Orthorhombic ScTi2NbC4 from first principles

ScTi2NbC4 was derived from ScZr2NbC4 (P2/m) by rearranging the Zr and Nb atoms into a pattern of space group Imma, then replacing Zr by Ti.

How was it computed?
We optimised the atoms and lattice with plane-wave r2SCAN in our DFT code, keeping the symmetry. For comparison we relaxed it with the hybrid HSE06 (our DFT code) and PBEsol (our DFT code).

Computing times, on virtual CPUs of a shared AMD EPYC server
Method | k-points | One run
r2SCAN (our DFT code) | 7×7×7 | 1.9 min on 1 CPU
r2SCAN (VASP) | 7×7×7 | not given
PBEsol (our DFT code) | 7×7×7 | 63 s on 1 CPU
mBEEF (VASP) | 7×7×7 | not given
r2SCAN+rVV10 (our DFT code) | 7×7×7 | 67 s on 1 CPU
HSE12s+SOC (our DFT code) | 7×7×7 | 9.4 min on 16 CPUs
HSE06 (our DFT code) | 7×7×7 | 87 s on 8 CPUs
One run is the wall time to compute the 16-atom cell from scratch, at fixed geometry with those k-points, plus any analysis of its bands, orbitals and charges, which differs between methods.

The formation energy's elemental references include diamond-cubic C. HSE06 tends to make a metal's bands too wide and its moments too large, so a GGA is often nearer to measurement. The density of states is a broadened average over interpolated bands, and can be 20% or more from the value at the Fermi level itself.

Where are the atoms?
The crystal is orthorhombic (Imma). Its primitive cell in extended XYZ format, in Å:
16
Lattice="-5.4332 3.1372 -0.0183 5.4332 3.1372 0.0183 1.8069 3.1372 -5.124" pbc="T T T"
C 1.815 3.137 -1.343
C 1.815 6.274 -1.343
C -0.068 6.274 -3.865
C 5.366 6.274 -3.847
C 2.728 4.706 -3.818
C -2.711 4.706 -3.845
C 4.459 4.706 -1.364
C -0.981 4.706 -1.391
Sc 5.403 3.137 -0.024
Sc -0.03 3.137 -0.042
Ti 2.687 1.569 -0.033
Ti 3.59 3.137 -2.595
Ti 3.59 6.274 -2.595
Ti 0.874 4.706 -2.604
Nb 2.687 4.706 -0.033
Nb 6.307 4.706 -2.586

What is known of its stability?
At 0 K, PBEsol finds no imaginary vibration at the zone centre.

What does the calculation predict?
Property | Method and value
Formation energy (eV/atom) | r2SCAN gives −0.898, HSE06 gives −0.859, PBEsol gives −0.783
Volume per atom (Å³) | r2SCAN gives 10.93, HSE06 gives 10.77, PBEsol gives 10.67
Density of states within 0.4 eV of E_F (states/eV per atom) | r2SCAN gives 0.16, HSE06 gives 0.12, PBEsol gives 0.18

It has no band gap in r2SCAN, and the states at the Fermi level are mainly C p and Ti d. It has none in HSE12s+SOC or HSE06 either.